Relaxed structures: SrMoF6

Biaxial strain was applied to SrMoF6 in the (11-20) plane. Positive strain is tensile. Indices refer to the conventional cell of the ordered crystal (P312). The atoms and the rest of the lattice relaxed, so that the only stress is the imposed one.

SrMoF6 (P312), spin-polarized, relaxed in AM05 (SIESTA):
{"group": "P312", "cell": {"a": 5.349, "c": 5.294}, "sites": [["F", "6l", 0.0383, 0.3745, 0.2785], ["Mo", "1d", "1/3", "2/3", 0.5], ["Sr", "1a", 0, 0, 0]]}

SrMoF6 (P312), -0.8% biaxial strain in the (11-20) plane, spin-polarized, relaxed in HSE06 (our DFT code):
{"group": "C2", "cell": {"a": 5.539, "b": 9.396, "c": 5.287, "beta": 90.35}, "sites": [["F", "4c", 0.1361, 0.1888, 0.7239], ["F", "4c", 0.1489, 0.4746, 0.7232], ["F", "4c", 0.2206, 0.8374, 0.7232], ["Mo", "2b", 0, 0.3338, 0.5], ["Sr", "2a", 0, 0.9979, 0]]}

SrMoF6 (P312), -0.8% biaxial strain in the (11-20) plane, spin-polarized, relaxed in PBEsol (our DFT code):
{"group": "C2", "cell": {"a": 5.514, "b": 9.344, "c": 5.243, "beta": 90.29}, "sites": [["F", "4c", 0.1384, 0.1879, 0.725], ["F", "4c", 0.1503, 0.4758, 0.7243], ["F", "4c", 0.2184, 0.8369, 0.725], ["Mo", "2b", 0, 0.3339, 0.5], ["Sr", "2a", 0, 0.9981, 0]]}

SrMoF6 (P312), -0.8% biaxial strain in the (11-20) plane, spin-polarized, relaxed in r2SCAN (our DFT code):
{"group": "C2", "cell": {"a": 5.474, "b": 9.263, "c": 5.312, "beta": 90.42}, "sites": [["F", "4c", 0.1433, 0.1877, 0.7246], ["F", "4c", 0.1486, 0.4785, 0.7227], ["F", "4c", 0.2167, 0.8347, 0.7224], ["Mo", "2b", 0, 0.3337, 0.5], ["Sr", "2a", 0, 0.9977, 0]]}

SrMoF6 (P312), -0.8% biaxial strain in the (11-20) plane, spin-polarized, relaxed in AM05 (SIESTA):
{"group": "C2", "cell": {"a": 5.43, "b": 9.19, "c": 5.25, "beta": 90.45}, "sites": [["F", "4c", 0.1443, 0.4824, 0.723], ["F", "4c", 0.1483, 0.1869, 0.7235], ["F", "4c", 0.2098, 0.8318, 0.72], ["Mo", "2b", 0, 0.334, 0.5], ["Sr", "2a", 0, 0.9969, 0]]}

SrMoF6 (P312), +0.8% biaxial strain in the (11-20) plane, spin-polarized, relaxed in HSE06 (our DFT code):
{"group": "C2", "cell": {"a": 5.4, "b": 9.548, "c": 5.372, "beta": 90.31}, "sites": [["F", "4c", 0.1338, 0.8106, 0.2801], ["F", "4c", 0.1464, 0.5282, 0.2782], ["F", "4c", 0.2118, 0.1618, 0.2767], ["Mo", "2b", 0, 0.6669, 0.5], ["Sr", "2a", 0, 0.9984, 0]]}

SrMoF6 (P312), +0.8% biaxial strain in the (11-20) plane, spin-polarized, relaxed in PBEsol (our DFT code):
{"group": "C2", "cell": {"a": 5.362, "b": 9.495, "c": 5.328, "beta": 90.31}, "sites": [["F", "4c", 0.1358, 0.8112, 0.2767], ["F", "4c", 0.1471, 0.5268, 0.276], ["F", "4c", 0.2087, 0.1625, 0.2776], ["Mo", "2b", 0, 0.6672, 0.5], ["Sr", "2a", 0, 0.9983, 0]]}

SrMoF6 (P312), +0.8% biaxial strain in the (11-20) plane, spin-polarized, relaxed in r2SCAN (our DFT code):
{"group": "C2", "cell": {"a": 5.307, "b": 9.412, "c": 5.398, "beta": 90.38}, "sites": [["F", "4c", 0.14, 0.8118, 0.2803], ["F", "4c", 0.1435, 0.5241, 0.2778], ["F", "4c", 0.2044, 0.1648, 0.2779], ["Mo", "2b", 0, 0.6669, 0.5], ["Sr", "2a", 0, 0.9983, 0]]}

SrMoF6 (P312), +0.8% biaxial strain in the (11-20) plane, spin-polarized, relaxed in AM05 (SIESTA):
{"group": "C2", "cell": {"a": 5.271, "b": 9.338, "c": 5.335, "beta": 90.38}, "sites": [["F", "4c", 0.143, 0.5206, 0.2785], ["F", "4c", 0.1481, 0.8124, 0.2796], ["F", "4c", 0.2009, 0.1678, 0.2798], ["Mo", "2b", 0, 0.6672, 0.5], ["Sr", "2a", 0, 0.998, 0]]}

SrMoF6 (P312), +1.6% biaxial strain in the (11-20) plane, spin-polarized, relaxed in HSE06 (our DFT code) (doubtful: the cells may differ in a second way, such as a distortion that only some of them made, so their differences needn't come from the stated change):
{"group": "C2", "cell": {"a": 5.37, "b": 9.624, "c": 5.415, "beta": 90.68}, "sites": [["F", "4c", 0.1303, 0.8117, 0.2894], ["F", "4c", 0.1458, 0.5302, 0.2817], ["F", "4c", 0.2075, 0.1596, 0.271], ["Mo", "2b", 0, 0.6664, 0.5], ["Sr", "2a", 0, 0.9973, 0]]}

SrMoF6 (P312), +1.6% biaxial strain in the (11-20) plane, spin-polarized, relaxed in PBEsol (our DFT code):
{"group": "C2", "cell": {"a": 5.284, "b": 9.57, "c": 5.37, "beta": 90.58}, "sites": [["F", "4c", 0.1331, 0.8111, 0.278], ["F", "4c", 0.1437, 0.5278, 0.2758], ["F", "4c", 0.203, 0.162, 0.2788], ["Mo", "2b", 0, 0.6676, 0.5], ["Sr", "2a", 0, 0.9972, 0]]}

SrMoF6 (P312), +1.6% biaxial strain in the (11-20) plane, spin-polarized, relaxed in r2SCAN (our DFT code) (doubtful: the cells may differ in a second way, such as a distortion that only some of them made, so their differences needn't come from the stated change):
{"group": "C2", "cell": {"a": 5.267, "b": 9.487, "c": 5.441, "beta": 90.84}, "sites": [["F", "4c", 0.141, 0.8133, 0.2933], ["F", "4c", 0.1489, 0.5259, 0.2865], ["F", "4c", 0.2042, 0.1634, 0.2644], ["Mo", "2b", 0, 0.6667, 0.5], ["Sr", "2a", 0, 0.9947, 0]]}

SrMoF6 (P312), +1.6% biaxial strain in the (11-20) plane, spin-polarized, relaxed in AM05 (SIESTA):
{"group": "C2", "cell": {"a": 5.195, "b": 9.412, "c": 5.378, "beta": 90.76}, "sites": [["F", "4c", 0.1408, 0.5219, 0.2782], ["F", "4c", 0.1461, 0.8121, 0.2804], ["F", "4c", 0.1949, 0.1673, 0.282], ["Mo", "2b", 0, 0.6676, 0.5], ["Sr", "2a", 0, 0.9965, 0]]}

SrMoF6 (P312), +1.6% biaxial strain in the (11-20) plane, other dimensions held, spin-polarized, relaxed in HSE06 (our DFT code) (doubtful: the cells may differ in a second way, such as a distortion that only some of them made, so their differences needn't come from the stated change):
{"group": "C2", "cell": {"a": 5.469, "b": 9.624, "c": 5.415, "beta": 90.0}, "sites": [["F", "4c", 0.1276, 0.8122, 0.2895], ["F", "4c", 0.1482, 0.531, 0.2818], ["F", "4c", 0.2131, 0.1574, 0.2722], ["Mo", "2b", 0, 0.6659, 0.5], ["Sr", "2a", 0, 0.9995, 0]]}

SrMoF6 (P312), +1.6% biaxial strain in the (11-20) plane, other dimensions held, spin-polarized, relaxed in PBEsol (our DFT code):
{"group": "C2", "cell": {"a": 5.438, "b": 9.57, "c": 5.37, "beta": 90.0}, "sites": [["F", "4c", 0.1305, 0.8113, 0.2771], ["F", "4c", 0.15, 0.5292, 0.2772], ["F", "4c", 0.2139, 0.1597, 0.2786], ["Mo", "2b", 0, 0.6672, 0.5], ["Sr", "2a", 0, 0.9992, 0]]}

SrMoF6 (P312), +1.6% biaxial strain in the (11-20) plane, other dimensions held, spin-polarized, relaxed in r2SCAN (our DFT code) (doubtful: the cells may differ in a second way, such as a distortion that only some of them made, so their differences needn't come from the stated change):
{"group": "C2", "cell": {"a": 5.391, "b": 9.487, "c": 5.441, "beta": 90.0}, "sites": [["F", "4c", 0.1364, 0.8139, 0.2918], ["F", "4c", 0.1508, 0.5269, 0.2854], ["F", "4c", 0.2114, 0.1606, 0.267], ["Mo", "2b", 0, 0.6662, 0.5], ["Sr", "2a", 0, 0.9977, 0]]}

SrMoF6 (P312), +1.6% biaxial strain in the (11-20) plane, other dimensions held, spin-polarized, relaxed in AM05 (SIESTA):
{"group": "C2", "cell": {"a": 5.348, "b": 9.412, "c": 5.378, "beta": 90.0}, "sites": [["F", "4c", 0.1421, 0.8126, 0.2795], ["F", "4c", 0.1464, 0.523, 0.2795], ["F", "4c", 0.2062, 0.1647, 0.2814], ["Mo", "2b", 0, 0.6672, 0.5], ["Sr", "2a", 0, 0.999, 0]]}
